Relaxed structures: Hf2ZrNbS8

Sheets with different numbers of (100) layers were taken from layered Hf2ZrNbS8, stacked as in the bulk. Indices refer to the conventional cell of the ordered crystal (Pm). Each sheet stands free in vacuum, and its atoms and in-plane lattice relaxed.

Hf2ZrNbS8 (Pm), relaxed in rVV10:
{"group": "Pm", "cell": {"a": 5.849, "b": 3.604, "c": 12.527, "beta": 90.06}, "sites": [["Hf", "1a", 0.9992, 0, 0.0036], ["Hf", "1b", 0.0009, 0.5, 0.7499], ["Nb", "1b", 0.9989, 0.5, 0.2509], ["S", "1a", 0.2509, 0, 0.1711], ["S", "1a", 0.2536, 0, 0.6663], ["S", "1a", 0.7455, 0, 0.3276], ["S", "1a", 0.7489, 0, 0.835], ["S", "1b", 0.2509, 0.5, 0.9199], ["S", "1b", 0.259, 0.5, 0.4092], ["S", "1b", 0.7443, 0.5, 0.0884], ["S", "1b", 0.7473, 0.5, 0.5822], ["Zr", "1a", 0.0006, 0, 0.496]]}

Hf2ZrNbS8 (Pm), relaxed in r2SCAN+rVV10+SOC:
{"group": "Pm", "cell": {"a": 5.867, "b": 3.567, "c": 12.408, "beta": 90.1}, "sites": [["Hf", "1a", 0.9994, 0, 0.0034], ["Hf", "1b", 0.0009, 0.5, 0.7503], ["Nb", "1b", 0.9989, 0.5, 0.2505], ["S", "1a", 0.2468, 0, 0.1709], ["S", "1a", 0.2496, 0, 0.6667], ["S", "1a", 0.7497, 0, 0.3273], ["S", "1a", 0.7528, 0, 0.8351], ["S", "1b", 0.2473, 0.5, 0.9199], ["S", "1b", 0.255, 0.5, 0.4089], ["S", "1b", 0.7484, 0.5, 0.0881], ["S", "1b", 0.7507, 0.5, 0.5828], ["Zr", "1a", 0.0004, 0, 0.4962]]}

A sheet of Hf2ZrNbS8 (Pm), 1 layer, relaxed in r2SCAN+D3(BJ):
12
Lattice="12.4342 0 0 0 3.5738 0 0 0 16.0104" pbc="T T F"
S 8.281 0 6.548
S 5.087 1.787 6.53
S 2.129 0 6.576
S 11.434 1.787 6.556
Hf 0.039 0 8.01
Zr 6.174 0 8.021
Nb 3.116 1.787 8.027
Hf 9.328 1.787 8.003
S 4.07 0 9.482
S 10.385 0 9.459
S 1.09 1.787 9.484
S 7.255 1.787 9.481

A sheet of Hf2ZrNbS8 (Pm), 1 layer, relaxed in rVV10:
12
Lattice="12.5421 0 0 0 3.6076 0 0 0 16.0104" pbc="T T F"
S 8.352 0 6.529
S 5.134 1.804 6.512
S 11.533 1.804 6.539
S 2.148 0 6.556
Hf 0.04 0 8.013
Zr 6.228 0 8.019
Nb 3.147 1.804 8.027
Hf 9.406 1.804 8.004
S 4.109 0 9.503
S 10.473 0 9.479
S 1.101 1.804 9.503
S 7.312 1.804 9.497

A sheet of Hf2ZrNbS8 (Pm), 1 layer, relaxed in r2SCAN+rVV10+SOC:
12
Lattice="12.4259 0 0 0 3.5711 0 0 0 16.0104" pbc="T T F"
S 8.278 0 6.548
S 5.083 1.786 6.53
S 2.124 0 6.574
S 11.425 1.786 6.555
Hf 0.038 0 8.01
Zr 6.171 0 8.022
Nb 3.113 1.786 8.026
Hf 9.323 1.786 8.004
S 4.068 0 9.484
S 10.379 0 9.46
S 1.088 1.786 9.483
S 7.252 1.786 9.483

A sheet of Hf2ZrNbS8 (Pm), 2 layers, relaxed in r2SCAN+D3(BJ):
24
Lattice="12.418 0 0 0 3.5697 0 0 0 21.86" pbc="T T F"
S 8.267 0 6.528
S 5.071 1.785 6.519
S 11.423 1.785 6.544
S 2.126 0 6.572
Hf 0.038 0 8.003
Zr 6.16 0 8.005
Nb 3.107 1.785 8.029
Hf 9.313 1.785 7.984
S 10.366 0 9.441
S 4.069 0 9.481
S 1.089 1.785 9.481
S 7.243 1.785 9.462
S 2.129 0 12.422
S 8.285 0 12.421
S 5.092 1.785 12.382
S 11.423 1.785 12.426
Hf 0.051 0 13.875
Zr 6.175 0 13.88
Nb 3.123 1.785 13.868
Hf 9.327 1.785 13.879
S 4.07 0 15.332
S 10.386 0 15.333
S 1.105 1.785 15.342
S 7.247 1.785 15.347

A sheet of Hf2ZrNbS8 (Pm), 2 layers, relaxed in rVV10:
24
Lattice="12.5337 0 0 0 3.6057 0 0 0 21.86" pbc="T T F"
S 8.345 0 6.509
S 5.122 1.803 6.497
S 11.53 1.803 6.528
S 2.146 0 6.551
Hf 0.039 0 8.004
Zr 6.217 0 7.998
Nb 3.139 1.803 8.028
Hf 9.396 1.803 7.986
S 4.111 0 9.501
S 10.461 0 9.463
S 1.102 1.803 9.501
S 7.304 1.803 9.478
S 2.15 0 12.402
S 8.358 0 12.4
S 5.143 1.803 12.364
S 11.529 1.803 12.406
Hf 0.052 0 13.877
Zr 6.231 0 13.882
Nb 3.157 1.803 13.87
Hf 9.411 1.803 13.877
S 10.479 0 15.35
S 4.11 0 15.355
S 1.115 1.803 15.361
S 7.31 1.803 15.364

A sheet of Hf2ZrNbS8 (Pm), 2 layers, relaxed in r2SCAN+rVV10+SOC:
24
Lattice="12.4161 0 0 0 3.5691 0 0 0 21.86" pbc="T T F"
S 8.27 0 6.522
S 5.07 1.785 6.509
S 11.421 1.785 6.539
S 2.121 0 6.563
Hf 0.037 0 7.997
Zr 6.161 0 7.996
Nb 3.106 1.785 8.02
Hf 9.313 1.785 7.98
S 10.365 0 9.438
S 4.069 0 9.475
S 1.088 1.785 9.475
S 7.243 1.785 9.457
S 2.127 0 12.427
S 8.285 0 12.425
S 5.091 1.785 12.389
S 11.421 1.785 12.429
Hf 0.05 0 13.88
Zr 6.174 0 13.889
Nb 3.122 1.785 13.876
Hf 9.326 1.785 13.883
S 4.069 0 15.342
S 10.384 0 15.337
S 1.102 1.785 15.348
S 7.249 1.785 15.355
